Relaxed structures: Ti2N

The amount of Ce in Ti2N was varied, by putting it in place of one Ti atom in cells of 24, 12 and 6 atoms. In each cell the atoms and the lattice relaxed.

Ti2N (P42/mnm), relaxed in PBEsol+SOC (our DFT code):
{"group": "P4_2/mnm", "cell": {"a": 4.903, "c": 3.003}, "sites": [["N", "2a", 0, 0, 0], ["Ti", "4f", 0.203, 0.797, 0.5]]}

Ti2N (P42/mnm), relaxed in r2SCAN+D3(BJ)-ATM (our DFT code):
{"group": "P4_2/mnm", "cell": {"a": 4.92, "c": 3.015}, "sites": [["N", "2a", 0, 0, 0], ["Ti", "4f", 0.2032, 0.7968, 0.5]]}

Ti2N (P42/mnm), relaxed in HSE12s (our DFT code):
{"group": "P4_2/mnm", "cell": {"a": 4.898, "c": 2.994}, "sites": [["N", "2a", 0, 0, 0], ["Ti", "4f", 0.2023, 0.7977, 0.5]]}

Ce substituting for Ti in Ti2N (P42/mnm), 6.25% Ce, relaxed in r2SCAN (our DFT code):
{"group": "Imm2", "cell": {"a": 6.978, "b": 12.249, "c": 7.188}, "sites": [["Ce", "2a", 0, 0, 0.2868], ["N", "2a", 0, 0, 0.9693], ["N", "2b", 0, 0.5, 0.9987], ["N", "4d", 0, 0.1361, 0.5146], ["N", "4d", 0, 0.2497, 0.0052], ["N", "4d", 0, 0.3773, 0.501], ["Ti", "2a", 0, 0, 0.6962], ["Ti", "2b", 0, 0.5, 0.2956], ["Ti", "2b", 0, 0.5, 0.7002], ["Ti", "4d", 0, 0.2543, 0.3013], ["Ti", "4d", 0, 0.2572, 0.709], ["Ti", "8e", 0.2009, 0.3738, 0.0113], ["Ti", "8e", 0.2031, 0.126, 0.9864]]}

Ce substituting for Ti in Ti2N (P42/mnm), 6.25% Ce, relaxed in PBEsol (VASP):
{"group": "Imm2", "cell": {"a": 6.927, "b": 12.174, "c": 7.139}, "sites": [["Ce", "2a", 0, 0, 0.7138], ["N", "2a", 0, 0, 0.0314], ["N", "2b", 0, 0.5, 0.0009], ["N", "4d", 0, 0.136, 0.4852], ["N", "4d", 0, 0.2496, 0.9945], ["N", "4d", 0, 0.3774, 0.4987], ["Ti", "2a", 0, 0, 0.3045], ["Ti", "2b", 0, 0.5, 0.2991], ["Ti", "2b", 0, 0.5, 0.7044], ["Ti", "4d", 0, 0.2542, 0.6983], ["Ti", "4d", 0, 0.2575, 0.2907], ["Ti", "8e", 0.2012, 0.3737, 0.9891], ["Ti", "8e", 0.203, 0.1259, 0.0136]]}

Ce substituting for Ti in Ti2N (P42/mnm), 6.25% Ce, relaxed in PBEsol+SOC (our DFT code):
{"group": "Imm2", "cell": {"a": 6.925, "b": 12.166, "c": 7.136}, "sites": [["Ce", "2a", 0, 0, 0.2862], ["N", "2a", 0, 0, 0.9686], ["N", "2b", 0, 0.5, 0.9991], ["N", "4d", 0, 0.1359, 0.5148], ["N", "4d", 0, 0.2497, 0.0055], ["N", "4d", 0, 0.3774, 0.5012], ["Ti", "2a", 0, 0, 0.6955], ["Ti", "2b", 0, 0.5, 0.2957], ["Ti", "2b", 0, 0.5, 0.7009], ["Ti", "4d", 0, 0.2542, 0.3017], ["Ti", "4d", 0, 0.2575, 0.7092], ["Ti", "8e", 0.2012, 0.3737, 0.0107], ["Ti", "8e", 0.2029, 0.126, 0.9866]]}

Ce substituting for Ti in Ti2N (P42/mnm), 6.25% Ce, relaxed in r2SCAN+D3(BJ)-ATM (our DFT code):
{"group": "Imm2", "cell": {"a": 6.955, "b": 12.219, "c": 7.166}, "sites": [["Ce", "2a", 0, 0, 0.2867], ["N", "2a", 0, 0, 0.9692], ["N", "2b", 0, 0.5, 0.9986], ["N", "4d", 0, 0.1362, 0.5147], ["N", "4d", 0, 0.2497, 0.0053], ["N", "4d", 0, 0.3773, 0.5011], ["Ti", "2a", 0, 0, 0.6961], ["Ti", "2b", 0, 0.5, 0.2954], ["Ti", "2b", 0, 0.5, 0.7004], ["Ti", "4d", 0, 0.2543, 0.3011], ["Ti", "4d", 0, 0.2573, 0.7093], ["Ti", "8e", 0.2012, 0.3739, 0.0111], ["Ti", "8e", 0.2031, 0.1259, 0.9866]]}

Ce substituting for Ti in Ti2N (P42/mnm), 6.25% Ce, relaxed in HSE06 (our DFT code):
{"group": "Imm2", "cell": {"a": 6.951, "b": 12.161, "c": 7.149}, "sites": [["Ce", "2a", 0, 0, 0.7127], ["N", "2a", 0, 0, 0.0295], ["N", "2b", 0, 0.5, 0.0013], ["N", "4d", 0, 0.1356, 0.486], ["N", "4d", 0, 0.2502, 0.9948], ["N", "4d", 0, 0.3773, 0.4991], ["Ti", "2a", 0, 0, 0.3033], ["Ti", "2b", 0, 0.5, 0.3013], ["Ti", "2b", 0, 0.5, 0.7032], ["Ti", "4d", 0, 0.2544, 0.6981], ["Ti", "4d", 0, 0.2566, 0.2922], ["Ti", "8e", 0.2001, 0.3742, 0.9891], ["Ti", "8e", 0.2022, 0.1261, 0.013]]}

Ce substituting for Ti in Ti2N (P42/mnm), 6.25% Ce, relaxed in HSE12s (our DFT code):
{"group": "Imm2", "cell": {"a": 6.935, "b": 12.126, "c": 7.134}, "sites": [["Ce", "2a", 0, 0, 0.2873], ["N", "2a", 0, 0, 0.9706], ["N", "2b", 0, 0.5, 0.9989], ["N", "4d", 0, 0.1356, 0.5144], ["N", "4d", 0, 0.2503, 0.0048], ["N", "4d", 0, 0.3773, 0.5011], ["Ti", "2a", 0, 0, 0.6969], ["Ti", "2b", 0, 0.5, 0.2969], ["Ti", "2b", 0, 0.5, 0.6987], ["Ti", "4d", 0, 0.2542, 0.3018], ["Ti", "4d", 0, 0.2563, 0.7073], ["Ti", "8e", 0.2001, 0.3742, 0.0112], ["Ti", "8e", 0.2023, 0.1263, 0.9868]]}

Ce substituting for Ti in Ti2N (P42/mnm), 12.5% Ce, relaxed in r2SCAN (our DFT code):
12
Lattice="5.0836 0.1395 3.1014 0.1395 5.0836 3.1014 -5.0836 -0.1395 3.1014" pbc="T T T"
Ti -0.999 0.983 1.586
N 0.023 0.023 3.101
Ce -3.575 1.369 3.101
Ti 1.563 1.563 3.101
Ti -1.417 3.527 3.101
N -0.006 4.938 3.101
N 2.695 2.695 4.54
Ti -0.999 0.983 4.617
Ti 1.122 4.084 4.687
N -2.388 2.556 4.764
Ti -1.389 3.555 6.203
Ti 1.122 4.084 7.718

Ce substituting for Ti in Ti2N (P42/mnm), 12.5% Ce, relaxed in PBEsol (VASP):
12
Lattice="5.0467 0.1426 3.0746 0.1426 5.0467 3.0746 -5.0467 -0.1426 3.0746" pbc="T T T"
Ti -1 0.971 1.56
N 0.031 0.031 3.075
Ce -3.55 1.354 3.075
Ti 1.564 1.564 3.075
Ti -1.407 3.497 3.075
N -0.003 4.901 3.075
N 2.68 2.68 4.509
Ti -1 0.971 4.589
Ti 1.113 4.047 4.635
N -2.366 2.538 4.715
Ti -1.367 3.538 6.149
Ti 1.113 4.047 7.664

Ce substituting for Ti in Ti2N (P42/mnm), 12.5% Ce, relaxed in PBEsol+SOC (our DFT code):
12
Lattice="5.045 0.1425 3.0729 0.1425 5.045 3.0729 -5.045 -0.1425 3.0729" pbc="T T T"
Ti -1 0.971 1.559
N 0.031 0.031 3.073
Ce -3.549 1.353 3.073
Ti 1.564 1.564 3.073
Ti -1.406 3.496 3.073
N -0.003 4.9 3.073
N 2.679 2.679 4.507
Ti -1 0.971 4.587
Ti 1.113 4.046 4.632
N -2.366 2.537 4.712
Ti -1.366 3.536 6.146
Ti 1.113 4.046 7.66

Ce substituting for Ti in Ti2N (P42/mnm), 12.5% Ce, relaxed in r2SCAN+D3(BJ)-ATM (our DFT code):
12
Lattice="5.0671 0.1399 3.0925 0.1399 5.0671 3.0925 -5.0671 -0.1399 3.0925" pbc="T T T"
Ti -0.997 0.98 1.578
N 0.023 0.023 3.093
Ce -3.564 1.364 3.093
Ti 1.557 1.557 3.093
Ti -1.412 3.516 3.093
N -0.005 4.922 3.093
N 2.688 2.688 4.528
Ti -0.997 0.98 4.607
N -2.379 2.548 4.75
Ti 1.12 4.07 4.671
Ti -1.381 3.546 6.185
Ti 1.12 4.07 7.699

Ce substituting for Ti in Ti2N (P42/mnm), 12.5% Ce, relaxed in HSE06 (our DFT code):
12
Lattice="5.0589 0.1252 3.0834 0.1252 5.0589 3.0834 -5.0589 -0.1252 3.0834" pbc="T T T"
Ti -0.99 0.977 1.591
N 0.026 0.026 3.083
Ce -3.563 1.37 3.083
Ti 1.56 1.56 3.083
Ti -1.422 3.512 3.083
N -0.016 4.918 3.083
N 2.669 2.669 4.515
Ti -0.99 0.977 4.576
N -2.39 2.544 4.735
Ti 1.102 4.069 4.674
Ti -1.396 3.538 6.167
Ti 1.102 4.069 7.659

Ce substituting for Ti in Ti2N (P42/mnm), 12.5% Ce, relaxed in HSE12s (our DFT code):
12
Lattice="5.0479 0.1271 3.0756 0.1271 5.0479 3.0756 -5.0479 -0.1271 3.0756" pbc="T T T"
Ti -0.986 0.978 1.586
N 0.022 0.022 3.076
Ce -3.555 1.365 3.076
Ti 1.551 1.551 3.076
Ti -1.418 3.503 3.076
N -0.015 4.906 3.076
N 2.668 2.668 4.504
Ti -0.986 0.978 4.565
N -2.38 2.54 4.723
Ti 1.105 4.062 4.662
Ti -1.397 3.524 6.151
Ti 1.105 4.062 7.641

Ce substituting for Ti in Ti2N (P42/mnm), 25% Ce, relaxed in r2SCAN (our DFT code):
6
Lattice="0 0 3.1093 5.2582 0.3526 0 0.3526 5.2582 0" pbc="T T T"
Ce 1.62 1.62 0
Ti 3.931 3.931 0
N 5.43 5.43 0
Ti 4.3 1.346 1.555
N 3.012 3.012 1.555
Ti 1.346 4.3 1.555

Ce substituting for Ti in Ti2N (P42/mnm), 25% Ce, relaxed in PBEsol (VASP):
6
Lattice="0 0 3.0725 5.215 0.3295 0 0.3295 5.215 0" pbc="T T T"
Ce 1.606 1.606 0
Ti 3.898 3.898 0
N 5.388 5.388 0
Ti 4.241 1.308 1.536
N 2.965 2.965 1.536
Ti 1.308 4.241 1.536

Ce substituting for Ti in Ti2N (P42/mnm), 25% Ce, relaxed in PBEsol+SOC (our DFT code):
6
Lattice="0 0 3.0721 5.2133 0.3296 0 0.3296 5.2133 0" pbc="T T T"
Ce 1.606 1.606 0
Ti 3.897 3.897 0
N 5.386 5.386 0
Ti 4.239 1.308 1.536
N 2.965 2.965 1.536
Ti 1.308 4.239 1.536

Ce substituting for Ti in Ti2N (P42/mnm), 25% Ce, relaxed in r2SCAN+D3(BJ)-ATM (our DFT code):
6
Lattice="0 0 3.0987 5.2412 0.3514 0 0.3514 5.2412 0" pbc="T T T"
Ce 1.614 1.614 0
Ti 3.921 3.921 0
N 5.413 5.413 0
Ti 4.283 1.341 1.549
N 3.002 3.002 1.549
Ti 1.341 4.283 1.549

Ce substituting for Ti in Ti2N (P42/mnm), 25% Ce, relaxed in HSE06 (our DFT code):
6
Lattice="0 0 3.0979 5.2267 0.3512 0 0.3512 5.2267 0" pbc="T T T"
Ce 1.614 1.614 0
Ti 3.9 3.9 0
N 5.401 5.401 0
Ti 4.287 1.339 1.549
N 2.982 2.982 1.549
Ti 1.339 4.287 1.549

Ce substituting for Ti in Ti2N (P42/mnm), 25% Ce, relaxed in HSE12s (our DFT code):
6
Lattice="0 0 3.0891 5.2202 0.3647 0 0.3647 5.2202 0" pbc="T T T"
Ce 1.611 1.611 0
Ti 3.901 3.901 0
N 5.404 5.404 0
Ti 4.284 1.352 1.545
N 2.994 2.994 1.545
Ti 1.352 4.284 1.545
